Crystal record: PbSn2S2Te (Cmc21)

PbSn2S2Te was derived from PbSn2S2Se (Cmc21) by replacing Se by Te.

The geometry is from r2SCAN (VASP, 450 eV cutoff) under symmetry constraints. Single-point runs followed with the hybrid HSE06 (VASP). Values from PBEsol (VASP) and the machine-learned potential PET-MAD-S 1.6 follow a separate relaxation.

Computing times, on virtual CPUs of a shared Intel Xeon server
Method | k-points | One run
r2SCAN (VASP) | 5×5×5 | not given
r2SCAN (GPAW) | 5×5×5 | 29 min on 8 CPUs
PBEsol (VASP) | 5×5×5 | not given
mBJ (VASP) | 5×5×5 | not given
mTASK (VASP) | 5×5×5 | not given
HSE06 (VASP) | 3×3×3 | not given
PET-MAD-S 1.6 | n/a | under 1 s on 1 CPU
One run is the wall time to compute the 12-atom cell from scratch, at fixed geometry with those k-points, plus any analysis of its bands, orbitals and charges, which differs between methods.

Spin-orbit coupling is left out of the properties listed below, though the crystal holds Pb and Te. The formation energy's elemental references include the S8 molecule.

data_PbSn2S2Te
_symmetry_space_group_name_H-M 'Cmc21'
_symmetry_Int_Tables_number 36
_cell_length_a 18.492
_cell_length_b 6.476
_cell_length_c 6.343
_cell_angle_alpha 90
_cell_angle_beta 90
_cell_angle_gamma 90
loop_
_atom_site_label
_atom_site_fract_x
_atom_site_fract_y
_atom_site_fract_z
S1 0.3412 0.3222 0.4557
Te1 0 0.2669 0.4845
Sn1 0.3336 0.2895 0.0445
Pb1 0 0.2328 0.9892

Sn has 2 S at 2.58 to 2.62 and 1 Te at 3.12 Å.

Method | Band gap (eV) | Formation energy (eV/atom) | Volume per atom (Å³)
r2SCAN | 1.46 | −0.416 | 31.65
HSE06 | 1.68 | n/a | n/a
PBEsol | 0.75 | −0.366 | 29.02
PET-MAD-S 1.6 | n/a | −0.436 | 30.87

In r2SCAN the gap is indirect. mTASK in the program VASP disagrees on the band gap, giving 2.10 eV.

At 0 K, PET-MAD-S 1.6 finds it unstable against strain.